Tetragonal SmMnGe from first principles

This crystal was modelled from SmFeSi (P4/nmm) by replacing Si by Ge, then replacing Fe by Mn.

Method
Our DFT code relaxed the cell in PBEsol, with our DFT code's soft PAW datasets, plane waves to 420 eV, Gaussian smearing of 0.1 eV. That geometry also served for the hybrid HSE06 (our DFT code).

Computing times, on virtual CPUs of a shared AMD EPYC server
Method | k-points | One run
PBEsol (our DFT code) | 9×9×6 | 87 s on 2 CPUs
r2SCAN (VASP) | 9×9×6 | not given
HSE06 (our DFT code) | 7×7×5 | 10 min on 8 CPUs
One run is the wall time to compute the 6-atom cell from scratch, at fixed geometry with those k-points, plus any analysis of its bands, orbitals and charges, which differs between methods.

The formation energy's elemental references include antiferromagnetic fcc Mn. PBEsol: Without U the 4f levels lie too near the Fermi level. HSE06: An open 4f shell can settle in one of several states, which need not be the lowest. HSE06 tends to make a metal's bands too wide and its moments too large, so a GGA is often nearer to measurement. Bulk SmMnGe was computed with parallel spins. At its relaxed geometry under PBEsol, the lower of two antiparallel starts ends about 25 meV per magnetic atom higher, and no other order was tried.

Properties
Property | Method and value
Formation energy (eV/atom) | PBEsol gives −0.420
Spin moment per atom (μB) | PBEsol gives 2.73, HSE06 gives 3.49
Volume per atom (Å³) | PBEsol gives 19.20

It has no band gap in PBEsol, and the states at the Fermi level are mainly Sm f. It has none in HSE06 either. PBEsol+U+SOC in the program VASP has no result, as it failed a test of convergence. N12 in the program VASP has no result, as it failed a test of convergence.

Experiment
The measured lattice constant a is 4.134 Å (Welter, 1994), while PBEsol gives 3.951 Å. The measured lattice constant c is 7.375 Å (Welter, 1994), while PBEsol gives 7.381 Å. The measured volume per atom is 21.01 Å³ (Welter, 1994), while PBEsol gives 19.20 Å³.

Stability
At 0 K, the machine-learned potential PET-OMat-S finds no imaginary vibration in a supercell of 24 atoms.

Structure
The crystal is tetragonal (P4/nmm). Its primitive cell in extended XYZ format, in Å:
6
Lattice="3.951 0 0 0 3.951 0 0 0 7.3813" pbc="T T T"
Ge 1.975 0 5.929
Ge 0 1.975 1.452
Mn 0 0 0
Mn 1.975 1.975 0
Sm 1.975 0 2.549
Sm 0 1.975 4.832